Relaxed structures: PdBiTe

One point defect at a time was put into PdBiTe: Te vacancy; H interstitial. The perfect cell has 24 atoms. Its lattice was held, and the atoms relaxed.

PdBiTe (P213), relaxed in r2SCAN (our DFT code):
{"group": "P2_13", "cell": {"a": 6.726}, "sites": [["Bi", "4a", 0.1306, 0.6306, 0.8694], ["Pd", "4a", 0.0034, 0.0034, 0.0034], ["Te", "4a", 0.1256, 0.8744, 0.3744]]}

PdBiTe (P213), relaxed in PBEsol (our DFT code):
{"group": "P2_13", "cell": {"a": 6.647}, "sites": [["Bi", "4a", 0.1327, 0.6327, 0.8673], ["Pd", "4a", 0.0057, 0.0057, 0.0057], ["Te", "4a", 0.1271, 0.8729, 0.3729]]}

PdBiTe (P213), relaxed in rev-vdW-DF2 (CP2K):
{"group": "P2_13", "cell": {"a": 6.814}, "sites": [["Bi", "4a", 0.1314, 0.6314, 0.8686], ["Pd", "4a", 0.0046, 0.0046, 0.0046], ["Te", "4a", 0.1261, 0.8739, 0.3739]]}

A neutral Te vacancy in PdBiTe (P213), 24-atom cell, relaxed in r2SCAN (our DFT code):
{"group": "R3", "cell": {"a": 9.512, "c": 23.3}, "sites": [["Bi", "3a", 0, 0, 0.2056], ["Bi", "3a", 0, 0, 0.6848], ["Bi", "9b", 0.006, 0.7547, 0.4353], ["Bi", "9b", 0.015, 0.7528, 0.9386], ["Pd", "3a", 0, 0, 0.0005], ["Pd", "3a", 0, 0, 0.5001], ["Pd", "9b", 0.1608, 0.3379, 0.3317], ["Pd", "9b", 0.1649, 0.3356, 0.8318], ["Te", "3a", 0, 0, 0.8129], ["Te", "9b", 0.0037, 0.2511, 0.5622], ["Te", "9b", 0.086, 0.418, 0.728]]}

A neutral Te vacancy in PdBiTe (P213), 24-atom cell, relaxed in PBEsol (our DFT code):
{"group": "R3", "cell": {"a": 9.4, "c": 23.024}, "sites": [["Bi", "3a", 0, 0, 0.208], ["Bi", "3a", 0, 0, 0.6835], ["Bi", "9b", 0.0089, 0.7556, 0.4355], ["Bi", "9b", 0.0203, 0.7545, 0.9391], ["Pd", "3a", 0, 0, 0.0012], ["Pd", "3a", 0, 0, 0.5009], ["Pd", "9b", 0.1556, 0.3341, 0.3309], ["Pd", "9b", 0.1615, 0.3337, 0.8314], ["Te", "3a", 0, 0, 0.8139], ["Te", "9b", 0.0035, 0.2508, 0.5616], ["Te", "9b", 0.0875, 0.4174, 0.7279]]}

A neutral Te vacancy in PdBiTe (P213), 24-atom cell, relaxed in rev-vdW-DF2 (CP2K):
{"group": "R3", "cell": {"a": 9.637, "c": 23.606}, "sites": [["Bi", "3a", 0, 0, 0.2066], ["Bi", "3a", 0, 0, 0.6844], ["Bi", "9b", 0.0067, 0.7556, 0.4352], ["Bi", "9b", 0.0182, 0.7535, 0.9389], ["Pd", "3a", 0, 0, 0.0008], ["Pd", "3a", 0, 0, 0.5005], ["Pd", "9b", 0.1576, 0.3357, 0.3313], ["Pd", "9b", 0.1637, 0.3347, 0.8316], ["Te", "3a", 0, 0, 0.8135], ["Te", "9b", 0.0047, 0.2511, 0.5618], ["Te", "9b", 0.0875, 0.418, 0.7282]]}

A neutral H interstitial in PdBiTe (P213), 24-atom cell, relaxed in r2SCAN (our DFT code):
{"group": "R3", "cell": {"a": 9.512, "c": 23.3}, "sites": [["Bi", "3a", 0, 0, 0.3217], ["Bi", "3a", 0, 0, 0.8207], ["Bi", "9b", 0.0753, 0.6758, 0.2356], ["Bi", "9b", 0.0884, 0.6753, 0.735], ["H", "3a", 0, 0, 0.5782], ["Pd", "3a", 0, 0, 0.0048], ["Pd", "3a", 0, 0, 0.5089], ["Pd", "9b", 0.1579, 0.3348, 0.8397], ["Pd", "9b", 0.1654, 0.3348, 0.3409], ["Te", "3a", 0, 0, 0.1935], ["Te", "3a", 0, 0, 0.693], ["Te", "9b", 0.0828, 0.4157, 0.611], ["Te", "9b", 0.0863, 0.4195, 0.1107]]}

A neutral H interstitial in PdBiTe (P213), 24-atom cell, relaxed in PBEsol (our DFT code):
{"group": "R3", "cell": {"a": 9.4, "c": 23.024}, "sites": [["Bi", "3a", 0, 0, 0.3221], ["Bi", "3a", 0, 0, 0.8212], ["Bi", "9b", 0.0769, 0.6797, 0.2351], ["Bi", "9b", 0.0899, 0.6787, 0.7347], ["H", "3a", 0, 0, 0.58], ["Pd", "3a", 0, 0, 0.0038], ["Pd", "3a", 0, 0, 0.5084], ["Pd", "9b", 0.1555, 0.3361, 0.84], ["Pd", "9b", 0.1633, 0.3361, 0.3413], ["Te", "3a", 0, 0, 0.192], ["Te", "3a", 0, 0, 0.6914], ["Te", "9b", 0.0007, 0.2509, 0.9447], ["Te", "9b", 0.0015, 0.2467, 0.4444]]}

A neutral H interstitial in PdBiTe (P213), 24-atom cell, relaxed in rev-vdW-DF2 (CP2K):
{"group": "R3", "cell": {"a": 9.637, "c": 23.606}, "sites": [["Bi", "3a", 0, 0, 0.3218], ["Bi", "3a", 0, 0, 0.821], ["Bi", "9b", 0.076, 0.678, 0.2353], ["Bi", "9b", 0.089, 0.6769, 0.7349], ["H", "3a", 0, 0, 0.5785], ["Pd", "3a", 0, 0, 0.0044], ["Pd", "3a", 0, 0, 0.5088], ["Pd", "9b", 0.1564, 0.3354, 0.8399], ["Pd", "9b", 0.1644, 0.3355, 0.3412], ["Te", "3a", 0, 0, 0.1928], ["Te", "3a", 0, 0, 0.6924], ["Te", "9b", 0.0005, 0.2465, 0.4443], ["Te", "9b", 0.0828, 0.4155, 0.6112]]}
